Computed properties of Ca2PdPtO6 (P3m1)

Ca2PdPtO6 was derived from BaPdO3 (P63mc) by replacing 50% of the Pd by Pt in an ordered pattern, then replacing Ba by Ca.

Method
We optimised the atoms and lattice with plane-wave HSE06 in VASP, keeping the symmetry. For comparison we relaxed it with r2SCAN (VASP) and the machine-learned potential MACE-MPA-0+D3(BJ).

Computing times, on virtual CPUs of a shared Intel Xeon server
Method | k-points | One run
HSE06 (VASP) | 3×3×3 | not given
r2SCAN (VASP) | 5×5×5 | not given
SCAN (VASP) | 5×5×5 | not given
TASK (VASP) | 5×5×5 | not given
r2SCAN0 (VASP) | 3×3×3 | not given
HSE06+BSE (VASP) | 5×5×5 | not given
MACE-MPA-0+D3(BJ) | n/a | under 1 s on 1 CPU
PBEsol+DMFT (w2dynamics) | 6×8×8 | 8.7 min on 8 CPUs
One run is the wall time to compute the 10-atom cell from scratch, at fixed geometry with those k-points, plus any analysis of its bands, orbitals and charges, which differs between methods. Semilocal runs correct the energies, forces and stresses of HSE06 (VASP) for a coarse k-mesh, and a single run's time leaves them out. The time of a method with +BSE in its name includes its semilocal bands and screening, but not the run whose gap it borrows. DMFT's k-points and times are for primitive cells, which can have fewer atoms, and one run covers its bands and all the iterations of its loop.

A machine-learned potential finds that this structure, once disturbed, distorts and gains at least 131 meV per atom. Spin-orbit coupling is left out of the properties listed below, though the crystal holds Pt. The HSE06 k-mesh is coarse, which can put its gap about 0.05 eV off.

Structure
The crystal is trigonal (P3m1). Its primitive cell in extended XYZ format, in Å:
10
Lattice="5.4893 0 0 -2.7446 4.7539 0 0 0 5.3967" pbc="T T T"
O -1.469 4.018 2.044
O 1.275 0.736 4.716
O 0 1.473 2.044
O 4.215 0.736 4.716
O 1.469 4.018 2.044
O 2.745 3.282 4.716
Pt 0 0 0.7
Pd 0 0 3.4
Ca 0 3.169 0.508
Ca 2.745 1.585 3.186

Properties
Property | HSE06 | r2SCAN | MACE-MPA-0+D3(BJ)
Band gap (eV) | 2.94 | 1.47 | n/a
Formation energy (eV/atom) | −1.412 | −1.569 | −1.508
Volume per atom (Å³) | 14.08 | 13.79 | 13.77
Harmonic-mean electron mass (m_e) | 2.169 | 2.228 | n/a
Harmonic-mean hole mass (m_e) | 1.97 | 2.02 | n/a

In HSE06 the gap is indirect. r2SCAN0 typically makes a semiconductor's gap 0.7 eV too wide. The hybrid r2SCAN0 in the program VASP disagrees on the band gap, giving 3.94 eV. Dynamical mean-field theory (PBEsol+DMFT in w2dynamics; U = 5.2 eV and J = 0.7 eV on Pd d; a static U of 8 eV on O p) describes the paramagnet at 600 K. Such results depend on U and J, and a gap is typically 0.6 eV off. The paramagnet is an insulator, whose states are 7% Pd d just below the gap and 49% just above. It has a gap of about 1.8 eV and no large unscreened d moment. Excitons were added by the Bethe-Salpeter equation (HSE06+BSE, in VASP), on r2SCAN bands moved rigidly to the gap of HSE06. In tests, such excitons' binding energies lay 10 to 90% above those of published calculations. The ions are held still. In a polar crystal their screening weakens the real binding, at times severalfold if it is well under 1 eV. HSE06's gap is often 1 to 3 eV too narrow in a wide-gap crystal, and about 1 eV in a thin film, which puts the excitons too low by as much, and an index up to 15% too high. In HSE06+BSE, the lowest direct exciton's binding energy is 1.45 eV and the lowest bright exciton's energy is 2.65 eV. The binding energy counts from the smallest direct gap, and that exciton is dark or weak.

Stability
At 0 K, MACE-MPA-0+D3(BJ) finds it unstable against strain.